Computed properties of BaLaNO (R3m)

The starting structure is a calculated one from the Alexandria database (agm005213303).

Method
Structure relaxed by HSE06 in our DFT code. Also run on that structure: mBJ (VASP). Relaxed separately: r2SCAN (our DFT code) and the machine-learned potential MACE-MPA-0.

Computing times, on virtual CPUs of a shared AMD EPYC server
Method | k-points | One run
HSE06 (our DFT code) | 9×9×9 | 74 s on 4 CPUs
r2SCAN (our DFT code) | 9×9×9 | 53 s on 1 CPU
mBJ (VASP) | 9×9×9 | not given
TM (VASP) | 9×9×9 | not given
ωB97X (VASP) | 4×4×4 | not given
MACE-MPA-0 | n/a | under 1 s on 1 CPU
One run is the wall time to compute the 4-atom cell from scratch, at fixed geometry with those k-points, plus any analysis of its bands, orbitals and charges, which differs between methods. Semilocal runs correct the energies, forces and stresses of ωB97X (VASP) for a coarse k-mesh, and a single run's time leaves them out.

A review of the runs doubts the highest phonon at Γ and band gap from PBEsol (VASP), as the cell's symmetry or starting geometry may have kept it from a lower structure.

Structure
The crystal is trigonal (R3m). Its primitive cell in POSCAR format:
BaLaNO
1.0
1.8976 0 3.2868
-3.7953 0 0
1.8976 -6.3436 -1.0956
N O Ba La
1 1 1 1
Direct
0.7692 0.5383 0.3075
0.248 0.4961 0.7441
0.9997 0.9994 0.9991
0.4976 0.9952 0.4928

Ba has 3 N at 2.94 and 3 O at 2.72 Å; La has 3 N at 2.49 and 3 O at 2.71 Å.

Properties
Property | HSE06 | r2SCAN | MACE-MPA-0 | mBJ
Band gap (eV) | 1.93 | 1.24 | n/a | 1.95
Formation energy (eV/atom) | −1.915 | −2.103 | −1.963 | n/a
Volume per atom (Å³) | 19.78 | 19.95 | 20.01 | n/a
Bulk modulus (GPa) | n/a | n/a | 85 | n/a
Harmonic-mean electron mass (m_e) | n/a | 0.666 | n/a | 0.723
Harmonic-mean hole mass (m_e) | n/a | 1.13 | n/a | 1.17
Highest TO phonon at Γ (cm⁻¹) | 459 | 451 | 413 | n/a

In HSE06 the gap is direct. ωB97X typically makes a semiconductor's gap 4.2 eV too wide. The hybrid ωB97X in the program VASP disagrees on the band gap, giving 6.67 eV.

Stability
At 0 K, HSE06 finds no imaginary vibration at the zone centre, though PBEsol in our DFT code finds it unstable against strain.